Relaxed structures: Be2Hf

Films of Be2Hf with (11-20) faces were cut to different thicknesses. Each has the bulk's composition, and bare surfaces. The in-plane lattice was held at the bulk's, and all atoms relaxed.

Be2Hf (P6/mmm), relaxed in SCAN+rVV10 (VASP):
{"group": "P6/mmm", "cell": {"a": 3.764, "c": 3.137}, "sites": [["Be", "2d", "1/3", "2/3", 0.5], ["Hf", "1a", 0, 0, 0]]}

The (11-20) surface of Be2Hf (P6/mmm), 3.8 Å film, relaxed in r2SCAN (VASP):
6
Lattice="3.1675 0 0 0 6.5397 0 0 0 14.8834" pbc="T T F"
Be 1.584 1.106 6.41
Be 1.584 5.434 6.41
Hf 0 3.27 6.866
Hf 0 0 8.017
Be 1.584 2.164 8.474
Be 1.584 4.376 8.474

The (11-20) surface of Be2Hf (P6/mmm), 3.8 Å film, relaxed in SCAN+rVV10 (VASP):
6
Lattice="3.1368 0 0 0 6.5201 0 0 0 14.8834" pbc="T T F"
Be 1.568 1.137 6.193
Be 1.568 5.383 6.193
Hf 0 3.26 7.081
Hf 0 0 7.802
Be 1.568 2.123 8.69
Be 1.568 4.397 8.69

The (11-20) surface of Be2Hf (P6/mmm), 5.7 Å film, relaxed in r2SCAN (VASP):
9
Lattice="3.1675 0 0 0 6.5397 0 0 0 16.7667" pbc="T T F"
Be 1.584 1.09 6.529
Be 1.584 5.449 6.529
Hf 0 3.27 6.6
Hf 0 0 8.383
Be 1.584 2.188 8.383
Be 1.584 4.352 8.383
Be 1.584 1.09 10.238
Hf 0 3.27 10.166
Be 1.584 5.449 10.238

The (11-20) surface of Be2Hf (P6/mmm), 5.7 Å film, relaxed in PBEsol (VASP):
9
Lattice="3.1471 0 0 0 6.5112 0 0 0 16.7667" pbc="T T F"
Be 1.574 1.083 6.538
Be 1.574 5.428 6.538
Hf 0 3.256 6.609
Hf 0 0 8.383
Be 1.574 2.183 8.383
Be 1.574 4.328 8.383
Be 1.574 1.083 10.229
Hf 0 3.256 10.158
Be 1.574 5.428 10.229

The (11-20) surface of Be2Hf (P6/mmm), 9.4 Å film, relaxed in SCAN+rVV10 (VASP):
15
Lattice="3.1368 0 0 0 6.5201 0 0 0 20.5335" pbc="T T F"
Be 1.568 1.08 6.541
Be 1.568 5.44 6.541
Hf 0 3.26 6.598
Hf 0 0 8.369
Be 1.568 2.187 8.4
Be 1.568 4.333 8.4
Be 1.568 1.078 10.267
Hf 0 3.26 10.267
Be 1.568 5.442 10.267
Be 1.568 2.187 12.134
Be 1.568 4.333 12.134
Hf 0 0 12.165
Hf 0 3.26 13.936
Be 1.568 1.08 13.992
Be 1.568 5.44 13.992
